Relaxed structures: Pd2AgSn

In Pd2AgSn, every Ag atom was replaced by Ni or Au. Each began in the structure of Pd2AgSn, and the atoms and the lattice relaxed within its symmetry.

Pd2AgSn (Fm-3m), relaxed in LDA (SIESTA):
{"group": "Fm-3m", "cell": {"a": 6.35}, "sites": [["Ag", "4a", 0, 0, 0], ["Pd", "8c", 0.25, 0.25, 0.25], ["Sn", "4b", 0, 0, 0.5]]}

Pd2NiSn (Fm-3m), unstable to distortion according to a learned potential, relaxed in PBEsol (VASP):
{"group": "Fm-3m", "cell": {"a": 6.186}, "sites": [["Ni", "4a", 0, 0, 0], ["Pd", "8c", 0.25, 0.25, 0.25], ["Sn", "4b", 0, 0, 0.5]]}

Pd2NiSn (Fm-3m), unstable to distortion according to a learned potential, relaxed in LAK (VASP):
{"group": "Fm-3m", "cell": {"a": 6.351}, "sites": [["Ni", "4a", 0, 0, 0], ["Pd", "8c", 0.25, 0.25, 0.25], ["Sn", "4b", 0, 0, 0.5]]}

Pd2NiSn (Fm-3m), unstable to distortion according to a learned potential, relaxed in LDA (SIESTA):
{"group": "Fm-3m", "cell": {"a": 6.145}, "sites": [["Ni", "4a", 0, 0, 0], ["Pd", "8c", 0.25, 0.25, 0.25], ["Sn", "4b", 0, 0, 0.5]]}

Pd2AuSn (Fm-3m), unstable to distortion according to a learned potential, relaxed in LAK (VASP):
{"group": "Fm-3m", "cell": {"a": 6.618}, "sites": [["Au", "4a", 0, 0, 0], ["Pd", "8c", 0.25, 0.25, 0.25], ["Sn", "4b", 0, 0, 0.5]]}

Pd2AuSn (Fm-3m), unstable to distortion according to a learned potential, relaxed in LDA (SIESTA):
{"group": "Fm-3m", "cell": {"a": 6.37}, "sites": [["Au", "4a", 0, 0, 0], ["Pd", "8c", 0.25, 0.25, 0.25], ["Sn", "4b", 0, 0, 0.5]]}

Pd2NiSn (Fm-3m), held on the lattice of Pd2AgSn, spin-polarized, relaxed in r2SCAN (VASP):
{"group": "Fm-3m", "cell": {"a": 6.45}, "sites": [["Ni", "4a", 0, 0, 0], ["Pd", "8c", 0.25, 0.25, 0.25], ["Sn", "4b", 0, 0, 0.5]]}

Pd2NiSn (Fm-3m), held on the lattice of Pd2AgSn, spin-polarized, relaxed in PBEsol (VASP):
{"group": "Fm-3m", "cell": {"a": 6.392}, "sites": [["Ni", "4a", 0, 0, 0], ["Pd", "8c", 0.25, 0.25, 0.25], ["Sn", "4b", 0, 0, 0.5]]}

Pd2NiSn (Fm-3m), held on the lattice of Pd2AgSn, spin-polarized, relaxed in LAK (VASP):
{"group": "Fm-3m", "cell": {"a": 6.613}, "sites": [["Ni", "4a", 0, 0, 0], ["Pd", "8c", 0.25, 0.25, 0.25], ["Sn", "4b", 0, 0, 0.5]]}

Pd2NiSn (Fm-3m), held on the lattice of Pd2AgSn, spin-polarized, relaxed in LDA (SIESTA):
{"group": "Fm-3m", "cell": {"a": 6.35}, "sites": [["Ni", "4a", 0, 0, 0], ["Pd", "8c", 0.25, 0.25, 0.25], ["Sn", "4b", 0, 0, 0.5]]}
